Relaxed structures: AuGe4BiSb4

In AuGe4BiSb4 at 3 GPa, every Bi atom was replaced by Ga or Cd. Each began in the structure of AuGe4BiSb4, and the atoms and the lattice relaxed at 3 GPa within its symmetry.

AuGe4BiSb4 (P2), at 3 GPa, relaxed in PBEsol (our DFT code):
{"group": "P2", "cell": {"a": 6.287, "b": 6.265, "c": 6.312, "beta": 111.68}, "sites": [["Au", "1a", 0, 0.9557, 0], ["Bi", "1b", 0, 0.4667, 0.5], ["Ge", "2e", 0.2821, 0.1245, 0.4168], ["Ge", "2e", 0.3124, 0.6968, 0.2969], ["Sb", "2e", 0.2709, 0.3534, 0.0097], ["Sb", "2e", 0.2996, 0.8641, 0.7822]]}

AuGe4BiSb4 (P2), at 3 GPa, relaxed in optPBE-vdW (VASP):
{"group": "P2", "cell": {"a": 6.413, "b": 6.481, "c": 6.435, "beta": 112.61}, "sites": [["Au", "1a", 0, 0.0468, 0], ["Bi", "1c", 0.5, 0.5346, 0], ["Ge", "2e", 0.2922, 0.3047, 0.3154], ["Ge", "2e", 0.4216, 0.8707, 0.2823], ["Sb", "2e", 0.0126, 0.6474, 0.2763], ["Sb", "2e", 0.2193, 0.1365, 0.7017]]}

AuGe4BiSb4 (P2), at 3 GPa, relaxed in r2SCAN (our DFT code):
{"group": "P2", "cell": {"a": 6.317, "b": 6.408, "c": 6.346, "beta": 112.2}, "sites": [["Au", "1a", 0, 0.0536, 0], ["Bi", "1c", 0.5, 0.5379, 0], ["Ge", "2e", 0.2935, 0.3026, 0.3205], ["Ge", "2e", 0.4172, 0.8747, 0.2835], ["Sb", "2e", 0.0152, 0.6436, 0.2778], ["Sb", "2e", 0.2192, 0.1333, 0.7003]]}

AuGe4BiSb4 (P2), at 3 GPa, relaxed in HSE06 (our DFT code):
{"group": "P2", "cell": {"a": 6.308, "b": 6.361, "c": 6.325, "beta": 112.06}, "sites": [["Au", "1a", 0, 0.0472, 0], ["Bi", "1c", 0.5, 0.5364, 0], ["Ge", "2e", 0.2947, 0.3043, 0.3191], ["Ge", "2e", 0.4211, 0.8742, 0.2832], ["Sb", "2e", 0.0119, 0.6445, 0.2764], ["Sb", "2e", 0.2168, 0.1352, 0.6998]]}

AuGe4BiSb4 (P2), at 3 GPa, relaxed in optB88-vdW (CP2K):
{"group": "P2", "cell": {"a": 6.485, "b": 6.809, "c": 6.492, "beta": 117.84}, "sites": [["Au", "1a", 0, 0.9642, 0], ["Bi", "1b", 0, 0.4572, 0.5], ["Ge", "2e", 0.2782, 0.1367, 0.4409], ["Ge", "2e", 0.3202, 0.6957, 0.2747], ["Sb", "2e", 0.2862, 0.8611, 0.7721], ["Sb", "2e", 0.2893, 0.3459, 0.0376]]}

AuGe4GaSb4 (P2), at 3 GPa, relaxed in PBEsol (our DFT code):
{"group": "P2", "cell": {"a": 6.138, "b": 6.0, "c": 6.236, "beta": 110.22}, "sites": [["Au", "1a", 0, 0.0265, 0], ["Ga", "1c", 0.5, 0.5236, 0], ["Ge", "2e", 0.2675, 0.3213, 0.264], ["Ge", "2e", 0.4252, 0.8283, 0.2794], ["Sb", "2e", 0.0468, 0.6584, 0.7398], ["Sb", "2e", 0.258, 0.167, 0.6869]]}

AuGe4GaSb4 (P2), at 3 GPa, relaxed in optPBE-vdW (VASP):
{"group": "P2", "cell": {"a": 6.288, "b": 6.156, "c": 6.422, "beta": 110.77}, "sites": [["Au", "1a", 0, 0.0248, 0], ["Ga", "1c", 0.5, 0.528, 0], ["Ge", "2e", 0.2572, 0.317, 0.2648], ["Ge", "2e", 0.4256, 0.8223, 0.2823], ["Sb", "2e", 0.0435, 0.6621, 0.7361], ["Sb", "2e", 0.2724, 0.1723, 0.6872]]}

AuGe4GaSb4 (P2), at 3 GPa, relaxed in r2SCAN (our DFT code) (doubtful: this method may have relaxed the cell to another structure than the given one):
{"group": "P2", "cell": {"a": 6.171, "b": 6.298, "c": 6.444, "beta": 111.23}, "sites": [["Au", "1a", 0, 0.0096, 0], ["Ga", "1c", 0.5, 0.5876, 0], ["Ge", "2e", 0.219, 0.2777, 0.2879], ["Ge", "2e", 0.4227, 0.8212, 0.29], ["Sb", "2e", 0.0132, 0.6504, 0.7316], ["Sb", "2e", 0.3477, 0.2021, 0.7312]]}

AuGe4GaSb4 (P2), at 3 GPa, relaxed in HSE06 (our DFT code):
{"group": "P2", "cell": {"a": 6.219, "b": 6.053, "c": 6.296, "beta": 111.04}, "sites": [["Au", "1a", 0, 0.0184, 0], ["Ga", "1c", 0.5, 0.528, 0], ["Ge", "2e", 0.2511, 0.3169, 0.2621], ["Ge", "2e", 0.4278, 0.8243, 0.282], ["Sb", "2e", 0.0446, 0.6607, 0.736], ["Sb", "2e", 0.2791, 0.1749, 0.6877]]}

AuGe4GaSb4 (P2), at 3 GPa, relaxed in optB88-vdW (CP2K):
{"group": "P2", "cell": {"a": 6.44, "b": 6.179, "c": 6.484, "beta": 111.82}, "sites": [["Au", "1a", 0, 0.0234, 0], ["Ga", "1c", 0.5, 0.5336, 0], ["Ge", "2e", 0.245, 0.3134, 0.2727], ["Ge", "2e", 0.4215, 0.8153, 0.2808], ["Sb", "2e", 0.0456, 0.6684, 0.736], ["Sb", "2e", 0.2937, 0.1745, 0.7018]]}

AuGe4CdSb4 (P2), at 3 GPa, relaxed in PBEsol (our DFT code):
{"group": "P2", "cell": {"a": 6.123, "b": 6.258, "c": 6.506, "beta": 116.73}, "sites": [["Au", "1a", 0, 0.0198, 0], ["Cd", "1d", 0.5, 0.5296, 0.5], ["Ge", "2e", 0.0161, 0.2958, 0.709], ["Ge", "2e", 0.2136, 0.8423, 0.5139], ["Sb", "2e", 0.2324, 0.667, 0.9248], ["Sb", "2e", 0.4943, 0.1703, 0.7698]]}
